Relaxed structures: VCr2

Films of VCr2 with (001) faces were cut to different thicknesses. Each has the bulk's composition, and bare surfaces. The in-plane lattice was held at the bulk's, and all atoms relaxed.

VCr2 (I4/mmm), relaxed in PBEsol (GPAW):
{"group": "I4/mmm", "cell": {"a": 2.857, "c": 8.605}, "sites": [["Cr", "4e", 0, 0, 0.3297], ["V", "2a", 0, 0, 0]]}

The (001) surface of VCr2 (I4/mmm), 4.3 Å film, spin-polarized, relaxed in PBEsol (GPAW) (doubtful):
3
Lattice="2.857 0 0 0 2.857 0 0 0 15.9248" pbc="T T F"
Cr 0 0 6.597
V 1.428 1.428 7.962
Cr 0 0 9.328

The (001) surface of VCr2 (I4/mmm), 4.3 Å film, spin-polarized, relaxed in r2SCAN (our DFT code) (doubtful):
3
Lattice="2.8681 0 0 0 2.8681 0 0 0 15.9248" pbc="T T F"
Cr 0 0 6.274
V 1.434 1.434 7.962
Cr 0 0 9.651

The (001) surface of VCr2 (I4/mmm), 8.6 Å film, spin-polarized, relaxed in PBEsol (GPAW):
6
Lattice="2.857 0 0 0 2.857 0 0 0 20.2203" pbc="T T F"
Cr 0 0 6.576
V 1.428 1.428 7.951
Cr 0 0 9.427
Cr 1.428 1.428 10.793
V 0 0 12.269
Cr 1.428 1.428 13.644

The (001) surface of VCr2 (I4/mmm), 8.6 Å film, spin-polarized, relaxed in r2SCAN (our DFT code) (doubtful):
6
Lattice="2.8681 0 0 0 2.8681 0 0 0 20.2203" pbc="T T F"
Cr 0 0 6.438
V 1.434 1.434 7.95
Cr 0 0 9.427
Cr 1.434 1.434 10.793
V 0 0 12.271
Cr 1.434 1.434 13.783

The (001) surface of VCr2 (I4/mmm), 12.9 Å film, spin-polarized, relaxed in PBEsol (GPAW):
9
Lattice="2.857 0 0 0 2.857 0 0 0 24.5158" pbc="T T F"
Cr 0 0 6.563
V 1.428 1.428 7.942
Cr 0 0 9.424
Cr 1.428 1.428 10.793
V 0 0 12.258
Cr 1.428 1.428 13.723
Cr 0 0 15.092
V 1.428 1.428 16.574
Cr 0 0 17.952

The (001) surface of VCr2 (I4/mmm), 12.9 Å film, spin-polarized, relaxed in r2SCAN (our DFT code) (doubtful):
9
Lattice="2.8681 0 0 0 2.8681 0 0 0 24.5158" pbc="T T F"
Cr 0 0 6.276
V 1.434 1.434 7.785
Cr 0 0 9.307
Cr 1.434 1.434 10.742
V 0 0 12.258
Cr 1.434 1.434 13.774
Cr 0 0 15.208
V 1.434 1.434 16.731
Cr 0 0 18.239

The (001) surface of VCr2 (I4/mmm), 17.2 Å film, spin-polarized, relaxed in PBEsol (GPAW):
12
Lattice="2.857 0 0 0 2.857 0 0 0 28.8113" pbc="T T F"
Cr 0 0 6.562
V 1.428 1.428 7.933
Cr 0 0 9.419
Cr 1.428 1.428 10.787
V 0 0 12.251
Cr 1.428 1.428 13.721
Cr 0 0 15.09
V 1.428 1.428 16.56
Cr 0 0 18.025
Cr 1.428 1.428 19.393
V 0 0 20.878
Cr 1.428 1.428 22.249

The (001) surface of VCr2 (I4/mmm), 17.2 Å film, spin-polarized, relaxed in r2SCAN (our DFT code) (doubtful):
12
Lattice="2.8681 0 0 0 2.8681 0 0 0 28.8113" pbc="T T F"
Cr 0 0 6.268
V 1.434 1.434 7.78
Cr 0 0 9.297
Cr 1.434 1.434 10.727
V 0 0 12.24
Cr 1.434 1.434 13.719
Cr 0 0 15.093
V 1.434 1.434 16.571
Cr 0 0 18.085
Cr 1.434 1.434 19.514
V 0 0 21.031
Cr 1.434 1.434 22.543
